Pd2FeNiO4 (C2/m)

This crystal was modelled from Pd2CoNiO4 (C2/m; itself made from PdCoO2 by substitution) by replacing Co by Fe.

VASP relaxed the cell in PBE, with PBE PAW potentials (O, Fe, Ni, Pd), a 520 eV cutoff, Gaussian smearing of 0.1 eV. That geometry also served for the hybrid HSE06 (our DFT code) and r2SCAN (our DFT code). A copy was also relaxed with the machine-learned potential PET-OMat-S.

Computing times, on virtual CPUs of a shared Intel Xeon (Granite Rapids) server
Method | k-points | One run
PBE (VASP) | 12×7×12 | not given
r2SCAN (our DFT code) | 12×7×12 | 94 s on 8 CPUs
HSE06 (our DFT code) | 7×4×7 | 2.8 min on 16 CPUs
PET-OMat-S | n/a | under 1 s on 1 CPU
One run is the wall time to compute the 8-atom cell from scratch, at fixed geometry with those k-points, plus any analysis of its bands, orbitals and charges, which differs between methods.

The density of states is a broadened average over interpolated bands, and can be 20% or more from the value at the Fermi level itself. The spins were started parallel, and another order may lie lower.

Property | Method and value
Formation energy (eV/atom) | PBE gives −0.798
Spin moment per atom (μB) | PBE gives 0.23, HSE06 gives 0.31, r2SCAN gives 0.73
Volume per atom (Å³) | PBE gives 10.84, PET-OMat-S gives 11.64
Bulk modulus (GPa) | PET-OMat-S gives 149
Density of states at E_F (states/eV per atom) | PBE gives 0.72, r2SCAN gives 0.47

It has no band gap in PBE. PBEsol in our DFT code has no result, as its electronic state failed the program's own checks.

At 0 K, PET-OMat-S finds no imaginary vibration in a supercell of 32 atoms.

Monoclinic, C2/m (No. 12), with a = 12.172 Å, b = 2.837 Å, c = 5.081 Å, β = 98.5°
O 4i (0.0812, 0, 0.202), 4i (0.4156, 0, 0.310)
Fe 2c (0, 0, 1/2)
Ni 2b (0, 1/2, 0)
Pd 4i (0.2486, 0, 0.254)